Relaxed structures: CsTlCl3

In CsTlCl3, every Cl atom was replaced by F, Br or I. Each began in the structure of CsTlCl3, and the atoms and the lattice relaxed within its symmetry.

CsTlCl3 (Pm-3m), unstable to distortion according to a learned potential, relaxed in PBE (GPAW):
{"group": "Pm-3m", "cell": {"a": 5.583}, "sites": [["Cl", "3c", 0, 0.5, 0.5], ["Cs", "1a", 0, 0, 0], ["Tl", "1b", 0.5, 0.5, 0.5]]}

CsTlI3 (Pm-3m), unstable to distortion according to a learned potential, relaxed in PBE (GPAW):
{"group": "Pm-3m", "cell": {"a": 6.285}, "sites": [["Cs", "1a", 0, 0, 0], ["I", "3c", 0, 0.5, 0.5], ["Tl", "1b", 0.5, 0.5, 0.5]]}

CsTlBr3 (Pm-3m), held on the lattice of CsTlCl3, relaxed in PBE (GPAW):
{"group": "Pm-3m", "cell": {"a": 5.583}, "sites": [["Br", "3c", 0, 0.5, 0.5], ["Cs", "1a", 0, 0, 0], ["Tl", "1b", 0.5, 0.5, 0.5]]}
